Relaxed structures: In3AlP4

One point defect at a time was put into In3AlP4: Al vacancy; In vacancy (site 2 of 2); Al interstitial. The perfect cell has 32 atoms. Its lattice was held, and the atoms relaxed.

In3AlP4 (I-42m), relaxed in PBEsol (VASP):
{"group": "I-42m", "cell": {"a": 5.773, "c": 11.529}, "sites": [["Al", "2b", 0, 0, 0.5], ["In", "2a", 0, 0, 0], ["In", "4d", 0, 0.5, 0.25], ["P", "8i", 0.237, 0.237, 0.3804]]}

A neutral Al vacancy in In3AlP4 (I-42m), 32-atom cell, spin-polarized, relaxed in PBEsol (VASP):
{"group": "I-4m2", "cell": {"a": 8.164, "c": 23.058}, "sites": [["Al", "2a", 0, 0, 0], ["Al", "2c", 0, 0.5, 0.25], ["Al", "2d", 0, 0.5, 0.75], ["In", "4e", 0, 0, 0.248], ["In", "4f", 0, 0.5, 0.003], ["In", "16j", 0.2417, 0.2468, 0.3784], ["P", "8i", 0, 0.217, 0.448], ["P", "8i", 0, 0.239, 0.9405], ["P", "8i", 0, 0.2608, 0.6899], ["P", "8i", 0, 0.2654, 0.1878]]}

A neutral In vacancy (site 2 of 2) in In3AlP4 (I-42m), 32-atom cell, spin-polarized, relaxed in PBEsol (VASP):
{"group": "I-4m2", "cell": {"a": 8.164, "c": 23.058}, "sites": [["Al", "4e", 0, 0, 0.2506], ["Al", "4f", 0, 0.5, 0.5047], ["In", "2a", 0, 0, 0], ["In", "2c", 0, 0.5, 0.25], ["In", "2d", 0, 0.5, 0.75], ["In", "16j", 0.2447, 0.2512, 0.3762], ["P", "8i", 0, 0.237, 0.6894], ["P", "8i", 0, 0.2374, 0.1904], ["P", "8i", 0, 0.2596, 0.9384], ["P", "8i", 0, 0.2713, 0.4427]]}

A neutral Al interstitial in In3AlP4 (I-42m), 32-atom cell, relaxed in PBEsol (VASP):
{"group": "F222", "cell": {"a": 11.545, "b": 11.545, "c": 23.058}, "sites": [["Al", "4a", 0, 0, 0], ["Al", "8e", 0.2477, 0, 0.5], ["Al", "8j", 0.0004, 0.25, 0.25], ["In", "8f", 0, 0.2344, 0.5], ["In", "8g", 0, 0, 0.1317], ["In", "8g", 0, 0, 0.3719], ["In", "8h", 0.25, 0.25, 0.1278], ["In", "8h", 0.25, 0.25, 0.6239], ["In", "8i", 0.25, 0.002, 0.75], ["P", "16k", 0.1184, 0.1303, 0.3078], ["P", "16k", 0.121, 0.1354, 0.8091], ["P", "16k", 0.1279, 0.1183, 0.0588], ["P", "16k", 0.1332, 0.1136, 0.5619]]}
